Tetragonal Sc4Rh8TlInAl2 from first principles

Sc4Rh8TlInAl2 was built from Sc2Rh4InAl (P4/mmm) by replacing 50% of the In by Tl in an ordered pattern.

Our DFT code relaxed the cell in r2SCAN, with our DFT code's soft PAW datasets, plane waves to 500 eV, Gaussian smearing of 0.1 eV. A copy was also relaxed with the hybrid HSE06 (our DFT code), PBEsol (our DFT code) and the machine-learned potential PET-OMAD-S.

Computing times, on virtual CPUs of a shared AMD EPYC server
Method | k-points | One run
r2SCAN (our DFT code) | 6×6×6 | 2.2 min on 1 CPU
r2SCAN (VASP) | 6×6×6 | not given
PBEsol (our DFT code) | 6×6×6 | 97 s on 1 CPU
HISS (our DFT code) | 6×6×6 | 2.1 min on 12 CPUs
HSE06 (our DFT code) | 6×6×6 | 2.8 min on 12 CPUs
PET-OMAD-S | n/a | under 1 s on 1 CPU
One run is the wall time to compute the 16-atom cell from scratch, at fixed geometry with those k-points, plus any analysis of its bands, orbitals and charges, which differs between methods.

HSE06 tends to make a metal's bands too wide and its moments too large, so a GGA is often nearer to measurement. The density of states is a broadened average over interpolated bands, and can be 20% or more from the value at the Fermi level itself.

Property | Method and value
Formation energy (eV/atom) | r2SCAN gives −0.975, HSE06 gives −1.157, PBEsol gives −0.898, PET-OMAD-S gives −0.892
Volume per atom (Å³) | r2SCAN gives 15.67, HSE06 gives 15.57, PBEsol gives 15.40, PET-OMAD-S gives 15.41
Bulk modulus (GPa) | PBEsol gives 174, PET-OMAD-S gives 161
Density of states within 0.4 eV of E_F (states/eV per atom) | r2SCAN gives 0.27, HSE06 gives 0.18, PBEsol gives 0.29
Shear modulus (GPa) | PBEsol gives 81, PET-OMAD-S gives 75
Debye temperature from elasticity (K) | PBEsol gives 395, PET-OMAD-S gives 379

It has no band gap in r2SCAN, and the states at the Fermi level are mainly Rh d and Sc d. It has none in HISS or HSE06 either.

At 0 K, PBEsol finds no imaginary vibration at the zone centre.

Tetragonal, I4/mmm (No. 139), with a = 6.279 Å, c = 12.718 Å
Al 4d (0, 1/2, 1/4)
Sc 4e (0, 0, 0.2484), 4c (0, 1/2, 0)
Rh 16m (0.253, 0.253, 0.1317)
Tl 2a (0, 0, 0)
In 2b (0, 0, 1/2)